Relaxed structures: ZrPd9Sb2

One point defect at a time was put into ZrPd9Sb2: Pd vacancy (site 1 of 4); Pd vacancy (site 3 of 4); Zr-on-Sb antisite. The perfect cell has 24 atoms. Its lattice was held, and the atoms relaxed.

ZrPd9Sb2 (P4/mmm), relaxed in r2SCAN (our DFT code):
{"group": "P4/mmm", "cell": {"a": 4.015, "c": 12.038}, "sites": [["Pd", "1c", 0.5, 0.5, 0], ["Pd", "2e", 0, 0.5, 0.5], ["Pd", "2h", 0.5, 0.5, 0.3329], ["Pd", "4i", 0, 0.5, 0.1634], ["Sb", "2g", 0, 0, 0.3349], ["Zr", "1a", 0, 0, 0]]}

ZrPd9Sb2 (P4/mmm), relaxed in PBEsol (our DFT code):
{"group": "P4/mmm", "cell": {"a": 3.984, "c": 11.94}, "sites": [["Pd", "1c", 0.5, 0.5, 0], ["Pd", "2e", 0, 0.5, 0.5], ["Pd", "2h", 0.5, 0.5, 0.3332], ["Pd", "4i", 0, 0.5, 0.1638], ["Sb", "2g", 0, 0, 0.3342], ["Zr", "1a", 0, 0, 0]]}

ZrPd9Sb2 (P4/mmm), relaxed in SOGGA11 (VASP):
{"group": "P4/mmm", "cell": {"a": 4.045, "c": 12.146}, "sites": [["Pd", "1c", 0.5, 0.5, 0], ["Pd", "2e", 0, 0.5, 0.5], ["Pd", "2h", 0.5, 0.5, 0.3326], ["Pd", "4i", 0, 0.5, 0.1621], ["Sb", "2g", 0, 0, 0.3344], ["Zr", "1a", 0, 0, 0]]}

A neutral Pd vacancy (site 1 of 4) in ZrPd9Sb2 (P4/mmm), 24-atom cell, relaxed in r2SCAN (our DFT code):
{"group": "I4/mmm", "cell": {"a": 5.678, "c": 24.077}, "sites": [["Pd", "2b", 0, 0, 0.5], ["Pd", "4e", 0, 0, 0.1655], ["Pd", "4e", 0, 0, 0.334], ["Pd", "8f", 0.25, 0.25, 0.25], ["Pd", "16m", 0.2471, 0.2471, 0.0798], ["Sb", "8g", 0, 0.5, 0.1669], ["Zr", "4c", 0, 0.5, 0]]}

A neutral Pd vacancy (site 1 of 4) in ZrPd9Sb2 (P4/mmm), 24-atom cell, relaxed in PBEsol (our DFT code):
{"group": "I4/mmm", "cell": {"a": 5.635, "c": 23.879}, "sites": [["Pd", "2b", 0, 0, 0.5], ["Pd", "4e", 0, 0, 0.1657], ["Pd", "4e", 0, 0, 0.3338], ["Pd", "8f", 0.25, 0.25, 0.25], ["Pd", "16m", 0.2474, 0.2474, 0.0802], ["Sb", "8g", 0, 0.5, 0.1666], ["Zr", "4c", 0, 0.5, 0]]}

A neutral Pd vacancy (site 1 of 4) in ZrPd9Sb2 (P4/mmm), 24-atom cell, relaxed in SOGGA11 (VASP):
{"group": "I4/mmm", "cell": {"a": 5.72, "c": 24.293}, "sites": [["Pd", "2b", 0, 0, 0.5], ["Pd", "4e", 0, 0, 0.1652], ["Pd", "4e", 0, 0, 0.3341], ["Pd", "8f", 0.25, 0.25, 0.25], ["Pd", "16m", 0.2473, 0.2473, 0.0794], ["Sb", "8g", 0, 0.5, 0.1668], ["Zr", "4c", 0, 0.5, 0]]}

A neutral Pd vacancy (site 3 of 4) in ZrPd9Sb2 (P4/mmm), 24-atom cell, relaxed in r2SCAN (our DFT code):
{"group": "I4mm", "cell": {"a": 5.678, "c": 24.077}, "sites": [["Pd", "2a", 0, 0, 0.002], ["Pd", "2a", 0, 0, 0.3327], ["Pd", "2a", 0, 0, 0.5007], ["Pd", "2a", 0, 0, 0.6662], ["Pd", "2a", 0, 0, 0.8346], ["Pd", "8c", 0.2491, 0.2491, 0.5839], ["Pd", "8c", 0.2491, 0.2491, 0.2473], ["Pd", "8c", 0.2496, 0.2496, 0.4189], ["Sb", "4b", 0, 0.5, 0.167], ["Sb", "4b", 0, 0.5, 0.3308], ["Zr", "4b", 0, 0.5, 0.0007]]}

A neutral Pd vacancy (site 3 of 4) in ZrPd9Sb2 (P4/mmm), 24-atom cell, relaxed in PBEsol (our DFT code):
{"group": "I4mm", "cell": {"a": 5.635, "c": 23.879}, "sites": [["Pd", "2a", 0, 0, 0.0018], ["Pd", "2a", 0, 0, 0.3325], ["Pd", "2a", 0, 0, 0.5004], ["Pd", "2a", 0, 0, 0.6665], ["Pd", "2a", 0, 0, 0.8344], ["Pd", "8c", 0.2489, 0.2489, 0.5839], ["Pd", "8c", 0.2494, 0.2494, 0.2476], ["Pd", "8c", 0.2497, 0.2497, 0.4185], ["Sb", "4b", 0, 0.5, 0.1668], ["Sb", "4b", 0, 0.5, 0.3314], ["Zr", "4b", 0, 0.5, 0.0007]]}

A neutral Pd vacancy (site 3 of 4) in ZrPd9Sb2 (P4/mmm), 24-atom cell, relaxed in SOGGA11 (VASP):
{"group": "I4mm", "cell": {"a": 5.72, "c": 24.293}, "sites": [["Pd", "2a", 0, 0, 0.0023], ["Pd", "2a", 0, 0, 0.3327], ["Pd", "2a", 0, 0, 0.501], ["Pd", "2a", 0, 0, 0.666], ["Pd", "2a", 0, 0, 0.8348], ["Pd", "8c", 0.2489, 0.2489, 0.2468], ["Pd", "8c", 0.2491, 0.2491, 0.5836], ["Pd", "8c", 0.2496, 0.2496, 0.4197], ["Sb", "4b", 0, 0.5, 0.1666], ["Sb", "4b", 0, 0.5, 0.3309], ["Zr", "4b", 0, 0.5, 0.0006]]}

A neutral Zr-on-Sb antisite in ZrPd9Sb2 (P4/mmm), 24-atom cell, relaxed in r2SCAN (our DFT code):
{"group": "I4mm", "cell": {"a": 5.678, "c": 24.077}, "sites": [["Pd", "4b", 0, 0.5, 0.0008], ["Pd", "4b", 0, 0.5, 0.1663], ["Pd", "4b", 0, 0.5, 0.3341], ["Pd", "8c", 0.2478, 0.2478, 0.2488], ["Pd", "8c", 0.2483, 0.2483, 0.0828], ["Pd", "8c", 0.2485, 0.2485, 0.4188], ["Sb", "2a", 0, 0, 0.329], ["Sb", "2a", 0, 0, 0.6668], ["Sb", "2a", 0, 0, 0.8346], ["Zr", "2a", 0, 0, 0.0006], ["Zr", "2a", 0, 0, 0.1663], ["Zr", "2a", 0, 0, 0.499]]}

A neutral Zr-on-Sb antisite in ZrPd9Sb2 (P4/mmm), 24-atom cell, relaxed in PBEsol (our DFT code):
{"group": "I4mm", "cell": {"a": 5.635, "c": 23.879}, "sites": [["Pd", "4b", 0, 0.5, 0.0006], ["Pd", "4b", 0, 0.5, 0.1664], ["Pd", "4b", 0, 0.5, 0.3338], ["Pd", "8c", 0.2477, 0.2477, 0.249], ["Pd", "8c", 0.2485, 0.2485, 0.0828], ["Pd", "8c", 0.2489, 0.2489, 0.4185], ["Sb", "2a", 0, 0, 0.3304], ["Sb", "2a", 0, 0, 0.6669], ["Sb", "2a", 0, 0, 0.834], ["Zr", "2a", 0, 0, 0.0008], ["Zr", "2a", 0, 0, 0.1661], ["Zr", "2a", 0, 0, 0.4991]]}

A neutral Zr-on-Sb antisite in ZrPd9Sb2 (P4/mmm), 24-atom cell, relaxed in SOGGA11 (VASP):
{"group": "I4mm", "cell": {"a": 5.72, "c": 24.293}, "sites": [["Pd", "4b", 0, 0.5, 0.001], ["Pd", "4b", 0, 0.5, 0.1661], ["Pd", "4b", 0, 0.5, 0.3342], ["Pd", "8c", 0.2469, 0.2469, 0.2483], ["Pd", "8c", 0.2474, 0.2474, 0.0825], ["Pd", "8c", 0.2485, 0.2485, 0.4196], ["Sb", "2a", 0, 0, 0.3293], ["Sb", "2a", 0, 0, 0.6664], ["Sb", "2a", 0, 0, 0.8344], ["Zr", "2a", 0, 0, 0.001], ["Zr", "2a", 0, 0, 0.1663], ["Zr", "2a", 0, 0, 0.4984]]}
